Magnetic moments of AuMnF4 (I4/mcm)

The starting structure is that of CdCuF4 (I4/mcm), with Cd replaced by Mn, and Cu replaced by Au.

Method
VASP relaxed the atoms and the lattice in PBE+U, with PBE PAW potentials (F, Mn_pv, Au), a 520 eV cutoff, Gaussian smearing of 0.05 eV, U = 3.9 eV on Mn d and 6×6×6 k-points along the computed cell's own vectors. r2SCAN was run once at that geometry, with no U, from the same starting spins. The spins are collinear and spin–orbit coupling is left out, so no moment has an orbital part. An atom's moment is the part within a sphere round it, so the atoms' moments needn't add up to the cell's. In a test, such moments on V to Ni lay typically 0.2 to 0.4 μB from measured ordered moments. In a test, a search of spin orders like the one below ended with antiparallel spins for three in four known antiferromagnets, and with parallel ones for seven in eight ferromagnets.

Computing times, on virtual CPUs of a shared server
Method | k-points | Work | Runs | Total CPU time
PBE+U (VASP) | 6×6×6 | 1 cell of 12 atoms, relaxed | 5 | 2.1 h
r2SCAN (VASP) | 6×6×6 | 1 cell of 12 atoms, fixed geometry | 1 | 66 min
A total includes any relaxation, mostly from another method's geometry, and further runs for band edges, spin states, other properties or references, whose cells and meshes can differ.

The PBE+U formation energy is against the pure elements, each relaxed by the same method but with no U on Mn. It includes the fitted corrections of Wang et al. (2021) that the Materials Project uses: −0.462 eV for each F and −1.668 eV for each Mn. In a test on known compounds, such values lay typically 0.05 eV per atom from measured enthalpies, and over 0.18 in one case of ten. It doesn't show whether the crystal is stable against other compounds.

Results
Property | Method and value
Net spin moment of the 12-atom cell | PBE+U gives 8.00 μB, r2SCAN gives 8.00 μB
Formation energy | PBE+U gives −2.008 eV/atom
Volume | PBE+U gives 13.42 Å³ per atom

In PBE+U the state given has antiparallel spins that don't cancel, and a gap at the computed k-points. Its spins started with sizes of 5 μB on Mn. The crystal was first relaxed from a start with parallel spins, and two other patterns of signs were then tried at that geometry. The first state is the one given. The nearest other had antiparallel spins that cancel, and lay 137 meV per atom of Mn above it. An order that wasn't tried may lie lower. The relaxation kept the symmetry of the atoms and their starting spins. Any distortions of under 0.02 Å were then averaged out.

Structure
The crystal is tetragonal, I4/mcm (No. 140), with a = 5.365 Å, c = 11.188 Å. These and the sites are of the conventional cell, and the computed one has 12 atoms.

Element | Site | Position | Spin moment in PBE+U (μB) | Spin moment in r2SCAN (μB)
F | 16l | 0.1877, 0.3123, 0.1438 | −0.07 | −0.05
Mn | 4a | 0, 0, 1/4 | 4.68 | 4.61
Au | 4d | 0, 1/2, 0 | −0.58 | −0.60